Computed properties of TeMoO6 (P6/mmm)

TeMoO6 was derived from WMoO6 (P6/mmm; itself made from WO3 by substitution) by replacing W by Te.

Method
We optimised the atoms and lattice with plane-wave PBEsol in VASP, keeping the symmetry. For comparison we relaxed it with the machine-learned potential PET-OMAD-S.

Computing times, on virtual CPUs of a shared server
Method | k-points | One run
PBEsol (VASP) | 5×5×4 | 2.1 min on 4 CPUs
PET-OMAD-S | n/a | under 1 s on 1 CPU
One run is the wall time to compute the 24-atom cell from scratch, at fixed geometry with those k-points, plus any analysis of its bands, orbitals and charges, which differs between methods.

A machine-learned potential finds that this structure, once disturbed, distorts and gains at least 40 meV per atom. Spin-orbit coupling is left out of the properties listed below, though the crystal holds Te.

Structure
data_TeMoO6
_symmetry_space_group_name_H-M 'P6/mmm'
_symmetry_Int_Tables_number 191
_cell_length_a 7.321
_cell_length_b 7.321
_cell_length_c 7.587
_cell_angle_alpha 90
_cell_angle_beta 90
_cell_angle_gamma 120
loop_
_atom_site_label
_atom_site_fract_x
_atom_site_fract_y
_atom_site_fract_z
O1 0.2012 0.4024 0
O2 0 0.5 0.2512
O3 0.2146 0.4292 0.5
Mo1 0 0.5 0.5
Te1 0 0.5 0

Te has 6 O at 1.91 to 1.93 Å; Mo has 6 O at 1.88 to 1.89 Å.

Stability
At 0 K, PET-OMAD-S finds it unstable, with imaginary vibration at the zone centre (down to 308i cm⁻¹).

Properties
Property | PBEsol | PET-OMAD-S
Band gap (eV) | 0.03 | n/a
Formation energy (eV/atom) | −1.422 | n/a
Volume per atom (Å³) | 14.67 | 15.24

The PBEsol gap is so narrow that the bands may be crossed or inverted. The hybrid PBE0@PBE in the program GPAW has no result, as it needs a gap in the underlying bands, and they have none.